Relaxed structures: Sn2Pt2S3Se5

In Sn2Pt2S3Se5, one Pt atom in 6 (next to 6 Se) was replaced by Fe, Ga or In. All runs used one cell of 36 atoms, in which the atoms and the lattice relaxed.

Sn2Pt2S3Se5 (P3m1), relaxed in rVV10:
{"group": "P3m1", "cell": {"a": 3.806, "c": 22.078}, "sites": [["Pt", "1a", 0, 0, 0.2667], ["Pt", "1a", 0, 0, 0.4883], ["S", "1b", "1/3", "2/3", 0.4351], ["S", "1b", "1/3", "2/3", 0.6656], ["S", "1b", "1/3", "2/3", 0.9378], ["Se", "1b", "1/3", "2/3", 0.2064], ["Se", "1c", "2/3", "1/3", 0.0799], ["Se", "1c", "2/3", "1/3", 0.3261], ["Se", "1c", "2/3", "1/3", 0.5475], ["Se", "1c", "2/3", "1/3", 0.8078], ["Sn", "1a", 0, 0, 0.0051], ["Sn", "1a", 0, 0, 0.7338]]}

Fe substituting for Pt (next to 6 Se) in Sn2Pt2S3Se5 (P3m1), 1 in 6, spin-polarized, relaxed in rVV10:
{"group": "P31m", "cell": {"a": 6.559, "c": 22.079}, "sites": [["Fe", "1a", 0, 0, 0.2643], ["Pt", "1a", 0, 0, 0.4869], ["Pt", "2b", "1/3", "2/3", 0.2655], ["Pt", "2b", "1/3", "2/3", 0.4869], ["S", "3c", 0, 0.6665, 0.4333], ["S", "3c", 0, 0.6668, 0.666], ["S", "3c", 0, 0.6673, 0.9396], ["Se", "3c", 0, 0.3208, 0.3233], ["Se", "3c", 0, 0.3334, 0.5464], ["Se", "3c", 0, 0.3334, 0.8086], ["Se", "3c", 0, 0.3341, 0.0823], ["Se", "3c", 0, 0.6792, 0.207], ["Sn", "1a", 0, 0, 0.0075], ["Sn", "1a", 0, 0, 0.7343], ["Sn", "2b", "1/3", "2/3", 0.007], ["Sn", "2b", "1/3", "2/3", 0.7343]]}

Ga substituting for Pt (next to 6 Se) in Sn2Pt2S3Se5 (P3m1), 1 in 6, relaxed in rVV10:
{"group": "P31m", "cell": {"a": 6.587, "c": 22.15}, "sites": [["Ga", "1a", 0, 0, 0.2637], ["Pt", "1a", 0, 0, 0.4897], ["Pt", "2b", "1/3", "2/3", 0.2678], ["Pt", "2b", "1/3", "2/3", 0.4891], ["S", "3c", 0, 0.6629, 0.9369], ["S", "3c", 0, 0.6672, 0.666], ["S", "3c", 0, 0.6676, 0.436], ["Se", "3c", 0, 0.3285, 0.0785], ["Se", "3c", 0, 0.3336, 0.8075], ["Se", "3c", 0, 0.3339, 0.5481], ["Se", "3c", 0, 0.342, 0.3281], ["Se", "3c", 0, 0.6557, 0.205], ["Sn", "1a", 0, 0, 0.0025], ["Sn", "1a", 0, 0, 0.7341], ["Sn", "2b", "1/3", "2/3", 0.0051], ["Sn", "2b", "1/3", "2/3", 0.7337]]}

In substituting for Pt (next to 6 Se) in Sn2Pt2S3Se5 (P3m1), 1 in 6, relaxed in rVV10:
{"group": "P31m", "cell": {"a": 6.618, "c": 22.251}, "sites": [["In", "1a", 0, 0, 0.2628], ["Pt", "1a", 0, 0, 0.492], ["Pt", "2b", "1/3", "2/3", 0.2706], ["Pt", "2b", "1/3", "2/3", 0.4913], ["S", "3c", 0, 0.662, 0.9341], ["S", "3c", 0, 0.6671, 0.6659], ["S", "3c", 0, 0.6683, 0.4389], ["Se", "3c", 0, 0.3273, 0.0746], ["Se", "3c", 0, 0.3335, 0.8062], ["Se", "3c", 0, 0.3342, 0.5496], ["Se", "3c", 0, 0.3523, 0.3323], ["Se", "3c", 0, 0.6359, 0.2048], ["Sn", "1a", 0, 0, 0.7333], ["Sn", "1a", 0, 0, 0.9989], ["Sn", "2b", "1/3", "2/3", 0.002], ["Sn", "2b", "1/3", "2/3", 0.733]]}
